Tetragonal ScIr2Ge from first principles

ScIr2Ge was modelled from ScIr2Sn (I4/mmm) by replacing Sn by Ge.

r2SCAN: meta-GGA DFT (our DFT code), gave the structure
HSE06: hybrid DFT (our DFT code), at the r2SCAN geometry
PBEsol: plane-wave DFT (our DFT code), relaxed for itself
RPA@r2SCAN: random-phase approximation (VASP), at the r2SCAN geometry

Computing times, on virtual CPUs of a shared AMD EPYC server
Method | k-points | One run
r2SCAN (our DFT code) | 11×11×11 | 31 s on 1 CPU
r2SCAN (GPAW) | 11×11×11 | not given
PBEsol (our DFT code) | 11×11×11 | 23 s on 1 CPU
HSE06 (our DFT code) | 10×10×10 | 27 s on 6 CPUs
RPA@r2SCAN (VASP) | n/a | not given
One run is the wall time to compute the 4-atom cell from scratch, at fixed geometry with those k-points, plus any analysis of its bands, orbitals and charges, which differs between methods. The RPA's time for a cell covers about twenty starts of its program, on the primitive cell and several k-meshes, which count as one run.

The RPA's numerical error is about 5 meV per atom in a crystal with a clear gap and 15 in one without, or at times three times that, so it doesn't resolve smaller differences. HSE06 tends to make a metal's bands too wide and its moments too large, so a GGA is often nearer to measurement. The density of states is a broadened average over interpolated bands, and can be 20% or more from the value at the Fermi level itself.

data_ScIr2Ge
_symmetry_space_group_name_H-M 'I4/mmm'
_symmetry_Int_Tables_number 139
_cell_length_a 4.143
_cell_length_b 4.143
_cell_length_c 7.064
_cell_angle_alpha 90
_cell_angle_beta 90
_cell_angle_gamma 90
loop_
_atom_site_label
_atom_site_fract_x
_atom_site_fract_y
_atom_site_fract_z
Sc1 0 0 0
Ge1 0 0 0.5
Ir1 0 0.5 0.25

At 0 K, PBEsol finds no imaginary vibration at the zone centre, though the machine-learned potential SevenNet-0 finds it unstable against strain.

Property | Method and value
Formation energy (eV/atom) | r2SCAN gives −0.715, PBEsol gives −0.684, RPA@r2SCAN gives −0.701
Volume per atom (Å³) | r2SCAN gives 15.15, PBEsol gives 14.92
Bulk modulus (GPa) | PBEsol gives 217
Density of states within 0.4 eV of E_F (states/eV per atom) | r2SCAN gives 0.23, HSE06 gives 0.18, PBEsol gives 0.26
Shear modulus (GPa) | PBEsol gives 79

It has no band gap in r2SCAN. It has none in HSE06 either.